NaV4O8 (C2/m)

The starting structure is that of CaNi4O8 (R-3m), with Ni replaced by V, and Ca replaced by Na.

Method
VASP relaxed the atoms and the lattice in PBE+U, with PBE PAW potentials (O, Na_pv, V_pv), a 520 eV cutoff, Gaussian smearing of 0.05 eV, U = 3.25 eV on V d and 5×5×5 k-points along the computed cell's own vectors. r2SCAN was run once at that geometry, with no U, from the same starting spins. The spins are collinear and spin–orbit coupling is left out, so no moment has an orbital part. An atom's moment is the part within a sphere round it, so the atoms' moments needn't add up to the cell's. In a test, such moments on V to Ni lay typically 0.2 to 0.4 μB from measured ordered moments. In a test, a search of spin orders like the one below ended with antiparallel spins for three in four known antiferromagnets, and with parallel ones for seven in eight ferromagnets.

Computing times, on virtual CPUs of a shared Intel Xeon server
Method | k-points | Work | Runs | Total CPU time
PBE+U (VASP) | 5×5×5 | 1 cell of 13 atoms, relaxed | 13 | 20 h
r2SCAN (VASP) | 5×5×5 | 1 cell of 13 atoms, fixed geometry | 1 | 2 h
A total includes any relaxation, mostly from another method's geometry, and further runs for band edges, spin states, other properties or references, whose cells and meshes can differ.

The PBE+U formation energy is against the pure elements, each relaxed by the same method but with no U on V. It includes the fitted corrections of Wang et al. (2021) that the Materials Project uses: −0.687 eV for each O and −1.700 eV for each V. In a test on known compounds, such values lay typically 0.05 eV per atom from measured enthalpies, and over 0.18 in one case of ten. It doesn't show whether the crystal is stable against other compounds.

Results
Property | Method and value
Net spin moment of the 13-atom cell | PBE+U gives 1.00 μB, r2SCAN gives 1.00 μB
Formation energy | PBE+U gives −2.397 eV/atom
Volume | PBE+U gives 13.74 Å³ per atom

In PBE+U the state given has antiparallel spins that don't cancel, and a gap at the computed k-points. Its spins started with sizes of 3 μB on V. The crystal was first relaxed from a start with parallel spins, and two other patterns of signs were then tried at that geometry. The lower lay 88 meV per atom of V below the first state, so it was relaxed in its turn and is the one given. The first had parallel spins, with a net moment of 5.00 μB for this cell. An order that wasn't tried may lie lower. The relaxation kept the symmetry of the atoms and their starting spins. Any distortions of under 0.02 Å were then averaged out. The crystal started in the space group R-3m and ended in C2/m. That change may belong to this one state at 0 K, and need not be seen in a sample.

Structure
The crystal is monoclinic, C2/m (No. 12), with a = 10.417 Å, b = 5.931 Å, c = 6.653 Å, β = 119.7°. These and the sites are of the conventional cell, and the computed one has 13 atoms.

Element | Site | Position | Spin moment in PBE+U (μB) | Spin moment in r2SCAN (μB)
O | 4i | 0.7231, 0, 0.1708 | 0.01 | 0.02
O | 4i | 0.2309, 0, 0.1727 | 0.03 | 0.04
O | 8j | 0.4707, 0.2401, 0.1731 | −0.02 | −0.04
Na | 2d | 0, 1/2, 1/2 | 0.00 | 0.00
V | 2a | 0, 0, 0 | 1.85 | 1.65
V | 2b | 0, 1/2, 0 | 0.98 | 1.10
V | 4e | 1/4, 1/4, 0 | −0.96 | −0.90